Li4CoTl (Fmmm)

The starting structure is that of Na4AuTl (Fmmm), with Au replaced by Co, and Na replaced by Li.

Method
VASP relaxed the atoms and the lattice in PBE, with PBE PAW potentials (Li_sv, Co, Tl_d), a 520 eV cutoff, Gaussian smearing of 0.1 eV and 7×7×7 k-points along the computed cell's own vectors. The spins are collinear and spin–orbit coupling is left out, so no moment has an orbital part. An atom's moment is the part within a sphere round it, so the atoms' moments needn't add up to the cell's. In a test, such moments on V to Ni lay typically 0.2 to 0.4 μB from measured ordered moments. In a test, a search of spin orders like the one below ended with antiparallel spins for three in four known antiferromagnets, and with parallel ones for seven in eight ferromagnets.

Computing times, on virtual CPUs of a shared Intel Xeon server
Method | k-points | Work | Runs | Total CPU time
PBE (VASP) | 7×7×7 | 1 cell of 12 atoms, relaxed | 6 | 2.1 h
A total includes any relaxation, mostly from another method's geometry, and further runs for band edges, spin states, other properties or references, whose cells and meshes can differ.

The PBE formation energy is against the pure elements, each relaxed by the same method, and has no fitted corrections. In a test on known compounds, such values lay typically 0.05 eV per atom from measured enthalpies, and over 0.18 in one case of ten. It doesn't show whether the crystal is stable against other compounds.

Results
Net spin moment of the 12-atom cell: PBE gives 2.69 μB
Formation energy: PBE gives 0.006 eV/atom
Volume: PBE gives 17.02 Å³ per atom

In PBE the state given has parallel spins, and no gap or one of under 0.1 eV. Its spins started with sizes of 2.5 μB on Co. The crystal was first relaxed from a start with parallel spins, and two other patterns of signs were then tried at that geometry. The first state is the one given. The nearest other had antiparallel spins that cancel, and lay 14 meV per atom of Co above it. An order that wasn't tried may lie lower. The relaxation kept the symmetry of the atoms and their starting spins. Any distortions of under 0.02 Å were then averaged out.

Structure
The crystal is orthorhombic, Fmmm (No. 69), with a = 4.536 Å, b = 8.691 Å, c = 20.727 Å. These and the sites are of the conventional cell, and the computed one has 12 atoms.

Element | Site | Position | Spin moment in PBE (μB)
Li | 8i | 0, 0, 0.2116 | −0.01
Li | 8h | 0, 0.3393, 0 | 0.00
Li | 16m | 0, 0.3359, 0.1413 | −0.01
Co | 8f | 1/4, 1/4, 1/4 | 1.46
Tl | 8i | 0, 0, 0.0745 | 0.02